Relaxed structures: Au2AgSn

Biaxial strain was applied to Au2AgSn in the (0001) plane. Positive strain is tensile. The atoms and the rest of the lattice relaxed, so that the only stress is the imposed one.

Au2AgSn (P-6m2), -2% biaxial strain in the (0001) plane, relaxed in LDA (VASP):
{"group": "P-6m2", "cell": {"a": 4.081, "c": 5.644}, "sites": [["Ag", "1f", "2/3", "1/3", 0.5], ["Au", "2g", 0, 0, 0.2548], ["Sn", "1c", "1/3", "2/3", 0]]}

Au2AgSn (P-6m2), -1% biaxial strain in the (0001) plane, relaxed in LDA (VASP):
{"group": "P-6m2", "cell": {"a": 4.123, "c": 5.571}, "sites": [["Ag", "1f", "2/3", "1/3", 0.5], ["Au", "2g", 0, 0, 0.2543], ["Sn", "1c", "1/3", "2/3", 0]]}

Au2AgSn (P-6m2), +1% biaxial strain in the (0001) plane, relaxed in LDA (VASP):
{"group": "P-6m2", "cell": {"a": 4.206, "c": 5.385}, "sites": [["Ag", "1f", "2/3", "1/3", 0.5], ["Au", "2g", 0, 0, 0.253], ["Sn", "1c", "1/3", "2/3", 0]]}

Au2AgSn (P-6m2), +2% biaxial strain in the (0001) plane, relaxed in LDA (VASP):
{"group": "P-6m2", "cell": {"a": 4.248, "c": 5.328}, "sites": [["Ag", "1f", "2/3", "1/3", 0.5], ["Au", "2g", 0, 0, 0.2528], ["Sn", "1c", "1/3", "2/3", 0]]}

Au2AgSn (P-6m2), +2% biaxial strain in the (0001) plane, other dimensions held, relaxed in LDA (VASP):
{"group": "P-6m2", "cell": {"a": 4.248, "c": 5.478}, "sites": [["Ag", "1f", "2/3", "1/3", 0.5], ["Au", "2g", 0, 0, 0.2536], ["Sn", "1c", "1/3", "2/3", 0]]}
